Computed properties of Al3PBi2 (P4/mmm)

This crystal was built from In3PSb2 (P4/mmm; itself made from InSb by substitution) by replacing Sb by Bi, then replacing In by Al.

How was it computed?
r2SCAN: meta-GGA DFT (our DFT code), gave the structure
HSE06: hybrid DFT (our DFT code), relaxed for itself
PBEsol: plane-wave DFT (our DFT code), relaxed for itself
PET-MAD-S 1.6: machine-learned potential, relaxed for itself

Computing times, on virtual CPUs of a shared Intel Xeon server
Method | k-points | One run
r2SCAN (our DFT code) | 12×12×4 | 1.8 min on 1 CPU
r2SCAN (VASP) | 12×12×4 | not given
PBEsol (our DFT code) | 12×12×4 | 56 s on 1 CPU
r2SCAN+rVV10 (VASP) | 12×12×4 | not given
MS-PBEl (VASP) | 12×12×4 | not given
HSE06 (our DFT code) | 10×10×3 | 62 s on 4 CPUs
HISS (our DFT code) | 10×10×3 | 65 s on 4 CPUs
PET-MAD-S 1.6 | n/a | under 1 s on 1 CPU
One run is the wall time to compute the 6-atom cell from scratch, at fixed geometry with those k-points, plus any analysis of its bands, orbitals and charges, which differs between methods.

A machine-learned potential finds that this structure, once disturbed, distorts and gains at least 241 meV per atom. The formation energy's elemental references include orthorhombic P. HSE06 tends to make a metal's bands too wide and its moments too large, so a GGA is often nearer to measurement. The density of states is a broadened average over interpolated bands, and can be 20% or more from the value at the Fermi level itself.

What does the calculation predict?
Formation energy (eV/atom): r2SCAN gives 0.285, HSE06 gives 0.204, PBEsol gives 0.137, PET-MAD-S 1.6 gives 0.282
Volume per atom (Å³): r2SCAN gives 21.62, HSE06 gives 21.51, PBEsol gives 21.13, PET-MAD-S 1.6 gives 21.31
Density of states at E_F (states/eV per atom): r2SCAN gives 0.43, HSE06 gives 0.37, PBEsol gives 0.47
Highest phonon at Γ (cm⁻¹): PBEsol gives 294, PET-MAD-S 1.6 gives 315

It has no band gap in r2SCAN. It has none in HSE06 or HISS either. RPA@r2SCAN in the program VASP has no result, as it didn't converge within the allowed steps.

What is known of its stability?
At 0 K, PBEsol finds a vibration that is very soft or unstable. In r2SCAN it is unstable against its elements.

Where are the atoms?
The crystal is tetragonal, P4/mmm (No. 123), with a = 3.332 Å, c = 11.686 Å. Its sites are P 1d (1/2, 1/2, 1/2); Al 1a (0, 0, 0), 2g (0, 0, 0.3877); Bi 2h (1/2, 1/2, 0.1840).